Y2ScBN4 (Pmm2)

This crystal was modelled from In2GaAlN4 (Pmm2; itself made from AlN by substitution) by replacing In by Y, then replacing Ga by Sc, then replacing Al by B.

Method
We optimised the atoms and lattice with plane-wave PBE in VASP, keeping the symmetry. We then ran SCAN (VASP) on the result. For comparison we relaxed it with the machine-learned potential PET-OMat-S.

Computing times, on virtual CPUs of a shared server
Method | k-points | One run
PBE (VASP) | 7×5×4 | 1.9 min on 1 CPU
SCAN (VASP) | 7×5×4 | 3.7 min on 1 CPU
PET-OMat-S | n/a | under 1 s on 1 CPU
One run is the wall time to compute the 8-atom cell from scratch, at fixed geometry with those k-points, plus any analysis of its bands, orbitals and charges, which differs between methods.

A machine-learned potential finds that this structure, once disturbed, distorts and gains at least 553 meV per atom.

Structure
The crystal is orthorhombic (Pmm2). Its primitive cell in fractional coordinates:
a, b, c = 3.656, 4.849, 6.322 Å; α, β, γ = 90°, 90°, 90°
N 0 0.5 0.6601
N 0.5 0 0.8948
N 0.5 0.5 0.1945
N 0 0 0.2822
B 0.5 0 0.1262
Sc 0 0.5 0.3244
Y 0 0 0.6532
Y 0.5 0.5 0.8645

Y has 5 N at 2.09 to 2.43 Å; Sc has 5 N at 2.00 to 2.44 Å; B has 3 N at 1.46 to 2.08 Å.

Properties
Property | Method and value
Band gap (eV) | PBE gives 0.24, SCAN gives 0.45
Formation energy (eV/atom) | PBE gives −0.856, PET-OMat-S gives −0.918
Volume per atom (Å³) | PBE gives 14.01, PET-OMat-S gives 13.99

The PBE gap is so narrow that the bands may be crossed or inverted.

Stability
At 0 K, PET-OMat-S finds it unstable, with imaginary vibration at the zone centre (down to 579i cm⁻¹).